Relaxed structures: SrNbO3

In SrNbO3, every Nb atom was replaced by Ti, Zr or Ru. Each began in the structure of SrNbO3, and the atoms and the lattice relaxed within its symmetry.

SrRuO3 (Pm-3m), held on the lattice of SrNbO3, spin-polarized, relaxed in PBE (Quantum ESPRESSO):
{"group": "Pm-3m", "cell": {"a": 4.06}, "sites": [["O", "3d", 0, 0, 0.5], ["Ru", "1a", 0, 0, 0], ["Sr", "1b", 0.5, 0.5, 0.5]]}
